Relaxed structures: F

Hydrostatic pressure was applied to F. The atoms and the lattice relaxed at each pressure.

F (Fmmm), unstable to distortion according to a learned potential, relaxed in HSE06+D3 (VASP):
{"group": "Fmmm", "cell": {"a": 3.283, "b": 5.299, "c": 7.334}, "sites": [["F", "8i", 0, 0, 0.0947]]}

F (Fmmm), unstable to distortion according to a learned potential, relaxed in rev-vdW-DF2 (VASP):
{"group": "Fmmm", "cell": {"a": 3.143, "b": 5.184, "c": 7.02}, "sites": [["F", "8i", 0, 0, 0.102]]}

F (Fmmm), unstable to distortion according to a learned potential, relaxed in r2SCAN+D3(BJ) (VASP):
{"group": "Fmmm", "cell": {"a": 3.048, "b": 5.071, "c": 6.952}, "sites": [["F", "8i", 0, 0, 0.1017]]}

F (Fmmm), unstable to distortion according to a learned potential, relaxed in LDA (SIESTA):
{"group": "Fmmm", "cell": {"a": 2.8, "b": 4.616, "c": 6.45}, "sites": [["F", "8i", 0, 0, 0.1099]]}

F (Fmmm), at 2 GPa, relaxed in HSE06+D3 (VASP):
{"group": "Fmmm", "cell": {"a": 3.031, "b": 4.965, "c": 7.006}, "sites": [["F", "8i", 0, 0, 0.099]]}

F (Fmmm), at 2 GPa, relaxed in rev-vdW-DF2 (VASP):
{"group": "Fmmm", "cell": {"a": 2.973, "b": 4.888, "c": 6.811}, "sites": [["F", "8i", 0, 0, 0.1051]]}

F (Fmmm), at 2 GPa, relaxed in r2SCAN+D3(BJ) (VASP):
{"group": "Fmmm", "cell": {"a": 2.915, "b": 4.823, "c": 6.787}, "sites": [["F", "8i", 0, 0, 0.1042]]}

F (Fmmm), at 2 GPa, relaxed in LDA (SIESTA):
{"group": "Fmmm", "cell": {"a": 2.757, "b": 4.532, "c": 6.404}, "sites": [["F", "8i", 0, 0, 0.1108]]}

F (Fmmm), at 4 GPa, relaxed in HSE06+D3 (VASP):
{"group": "Fmmm", "cell": {"a": 2.934, "b": 4.789, "c": 6.854}, "sites": [["F", "8i", 0, 0, 0.1011]]}

F (Fmmm), at 4 GPa, relaxed in rev-vdW-DF2 (VASP):
{"group": "Fmmm", "cell": {"a": 2.884, "b": 4.741, "c": 6.705}, "sites": [["F", "8i", 0, 0, 0.1068]]}

F (Fmmm), at 4 GPa, relaxed in r2SCAN+D3(BJ) (VASP):
{"group": "Fmmm", "cell": {"a": 2.838, "b": 4.689, "c": 6.692}, "sites": [["F", "8i", 0, 0, 0.1056]]}

F (Fmmm), at 4 GPa, relaxed in LDA (SIESTA):
{"group": "Fmmm", "cell": {"a": 2.717, "b": 4.469, "c": 6.37}, "sites": [["F", "8i", 0, 0, 0.1114]]}

F (Fmmm), at 6 GPa, relaxed in HSE06+D3 (VASP):
{"group": "Fmmm", "cell": {"a": 2.862, "b": 4.681, "c": 6.766}, "sites": [["F", "8i", 0, 0, 0.1024]]}

F (Fmmm), at 6 GPa, relaxed in rev-vdW-DF2 (VASP):
{"group": "Fmmm", "cell": {"a": 2.823, "b": 4.642, "c": 6.629}, "sites": [["F", "8i", 0, 0, 0.1081]]}

F (Fmmm), at 6 GPa, relaxed in r2SCAN+D3(BJ) (VASP):
{"group": "Fmmm", "cell": {"a": 2.783, "b": 4.596, "c": 6.625}, "sites": [["F", "8i", 0, 0, 0.1066]]}

F (Fmmm), at 6 GPa, relaxed in LDA (SIESTA):
{"group": "Fmmm", "cell": {"a": 2.687, "b": 4.413, "c": 6.335}, "sites": [["F", "8i", 0, 0, 0.112]]}
